Relaxed structures: In2Ga3Al2As7

In In2Ga3Al2As7, every As atom was replaced by P or Sb. Each began in the structure of In2Ga3Al2As7, and the atoms and the lattice relaxed within its symmetry.

In2Ga3Al2As7 (R3m), relaxed in PBEsol:
{"group": "R3m", "cell": {"a": 4.09, "c": 70.301}, "sites": [["Al", "3a", 0, 0, 0.1429], ["Al", "3a", 0, 0, 0.5684], ["As", "3a", 0, 0, 0.1079], ["As", "3a", 0, 0, 0.246], ["As", "3a", 0, 0, 0.3952], ["As", "3a", 0, 0, 0.5334], ["As", "3a", 0, 0, 0.6827], ["As", "3a", 0, 0, 0.8206], ["As", "3a", 0, 0, 0.9646], ["Ga", "3a", 0, 0, 0.4301], ["Ga", "3a", 0, 0, 0.7175], ["Ga", "3a", 0, 0, 0.8555], ["In", "3a", 0, 0, 0.0017], ["In", "3a", 0, 0, 0.2835]]}

In2Ga3Al2P7 (R3m), relaxed in r2SCAN:
{"group": "R3m", "cell": {"a": 3.949, "c": 67.966}, "sites": [["Al", "3a", 0, 0, 0.1428], ["Al", "3a", 0, 0, 0.5681], ["Ga", "3a", 0, 0, 0.4301], ["Ga", "3a", 0, 0, 0.7177], ["Ga", "3a", 0, 0, 0.8554], ["In", "3a", 0, 0, 0.0019], ["In", "3a", 0, 0, 0.2834], ["P", "3a", 0, 0, 0.108], ["P", "3a", 0, 0, 0.2457], ["P", "3a", 0, 0, 0.3954], ["P", "3a", 0, 0, 0.5333], ["P", "3a", 0, 0, 0.6831], ["P", "3a", 0, 0, 0.8205], ["P", "3a", 0, 0, 0.9646]]}

In2Ga3Al2P7 (R3m), relaxed in PBEsol:
{"group": "R3m", "cell": {"a": 3.939, "c": 67.743}, "sites": [["Al", "3a", 0, 0, 0.4318], ["Al", "3a", 0, 0, 0.8572], ["Ga", "3a", 0, 0, 0.1446], ["Ga", "3a", 0, 0, 0.2823], ["Ga", "3a", 0, 0, 0.5699], ["In", "3a", 0, 0, 0.7166], ["In", "3a", 0, 0, 0.9981], ["P", "3a", 0, 0, 0.0354], ["P", "3a", 0, 0, 0.1795], ["P", "3a", 0, 0, 0.317], ["P", "3a", 0, 0, 0.4667], ["P", "3a", 0, 0, 0.6047], ["P", "3a", 0, 0, 0.7542], ["P", "3a", 0, 0, 0.8921]]}

In2Ga3Al2Sb7 (R3m), relaxed in PBEsol:
{"group": "R3m", "cell": {"a": 4.414, "c": 75.75}, "sites": [["Al", "3a", 0, 0, 0.1429], ["Al", "3a", 0, 0, 0.5688], ["Ga", "3a", 0, 0, 0.4298], ["Ga", "3a", 0, 0, 0.7171], ["Ga", "3a", 0, 0, 0.8558], ["In", "3a", 0, 0, 0.0015], ["In", "3a", 0, 0, 0.2838], ["Sb", "3a", 0, 0, 0.1076], ["Sb", "3a", 0, 0, 0.2467], ["Sb", "3a", 0, 0, 0.3948], ["Sb", "3a", 0, 0, 0.5336], ["Sb", "3a", 0, 0, 0.6822], ["Sb", "3a", 0, 0, 0.8207], ["Sb", "3a", 0, 0, 0.9646]]}

In2Ga3Al2P7 (R3m), held on the lattice of In2Ga3Al2As7, relaxed in r2SCAN:
{"group": "R3m", "cell": {"a": 4.097, "c": 70.46}, "sites": [["Al", "3a", 0, 0, 0.1428], ["Al", "3a", 0, 0, 0.5682], ["Ga", "3a", 0, 0, 0.43], ["Ga", "3a", 0, 0, 0.7174], ["Ga", "3a", 0, 0, 0.8554], ["In", "3a", 0, 0, 0.0021], ["In", "3a", 0, 0, 0.2837], ["P", "3a", 0, 0, 0.108], ["P", "3a", 0, 0, 0.2459], ["P", "3a", 0, 0, 0.3953], ["P", "3a", 0, 0, 0.5334], ["P", "3a", 0, 0, 0.6828], ["P", "3a", 0, 0, 0.8205], ["P", "3a", 0, 0, 0.9646]]}

In2Ga3Al2P7 (R3m), held on the lattice of In2Ga3Al2As7, relaxed in PBEsol:
{"group": "R3m", "cell": {"a": 4.09, "c": 70.301}, "sites": [["Al", "3a", 0, 0, 0.1428], ["Al", "3a", 0, 0, 0.5683], ["Ga", "3a", 0, 0, 0.43], ["Ga", "3a", 0, 0, 0.7173], ["Ga", "3a", 0, 0, 0.8554], ["In", "3a", 0, 0, 0.002], ["In", "3a", 0, 0, 0.2838], ["P", "3a", 0, 0, 0.1079], ["P", "3a", 0, 0, 0.2461], ["P", "3a", 0, 0, 0.3952], ["P", "3a", 0, 0, 0.5335], ["P", "3a", 0, 0, 0.6827], ["P", "3a", 0, 0, 0.8206], ["P", "3a", 0, 0, 0.9646]]}
